Crystal record: K2NaBi (P63/mmc)

The starting structure is a calculated one, made by putting other elements into a structure from the Materials Project or the Crystallography Open Database and relaxing it with the learned potential PET-OMat.

We optimised the atoms and lattice with plane-wave HSE06 in our DFT code, keeping the symmetry. For comparison we relaxed it with r2SCAN (our DFT code) and the machine-learned potential PET-MAD-S 1.6.

Computing times, on virtual CPUs of a shared AMD EPYC server
Method | k-points | One run
HSE06 (our DFT code) | 5×5×2 | 41 s on 2 CPUs
r2SCAN (our DFT code) | 5×5×2 | 30 s on 1 CPU
r2SCAN+D4 (our DFT code) | 5×5×2 | 20 s on 1 CPU
B3LYP (VASP) | 3×3×1 | not given
PET-MAD-S 1.6 | n/a | under 1 s on 1 CPU
One run is the wall time to compute the 8-atom cell from scratch, at fixed geometry with those k-points, plus any analysis of its bands, orbitals and charges, which differs between methods.

Spin-orbit coupling is left out of the properties listed below, though the crystal holds Bi.

The crystal is hexagonal (P63/mmc). Its primitive cell in JSON:
{"lattice_angstrom": [[5.7265, 0.0, 0.0], [-2.8633, 4.9593, 0.0], [0.0, 0.0, 11.2253]], "species": ["Na", "Na", "K", "K", "K", "K", "Bi", "Bi"], "fractional": [[0.0, 0.0, 0.25], [0.0, 0.0, 0.75], [0.3333, 0.6667, 0.5859], [0.6667, 0.3333, 0.4141], [0.6667, 0.3333, 0.0859], [0.3333, 0.6667, 0.9141], [0.3333, 0.6667, 0.25], [0.6667, 0.3333, 0.75]]}

Band gap (eV): HSE06 gives 0.38, r2SCAN gives 0.39
Formation energy (eV/atom): HSE06 gives −0.463, r2SCAN gives −0.532, PET-MAD-S 1.6 gives −0.549
Volume per atom (Å³): HSE06 gives 39.85, r2SCAN gives 39.56, PET-MAD-S 1.6 gives 39.81
Bulk modulus (GPa): HSE06 gives 14, r2SCAN gives 14, PET-MAD-S 1.6 gives 12

The hybrid B3LYP in the program VASP disagrees on the band gap, giving 0.86 eV. All-electron LDA (VWN) in the program FLEUR disagrees on the band gap, giving 0.00 eV.

At 0 K, PBEsol in our DFT code finds no imaginary vibration at the zone centre.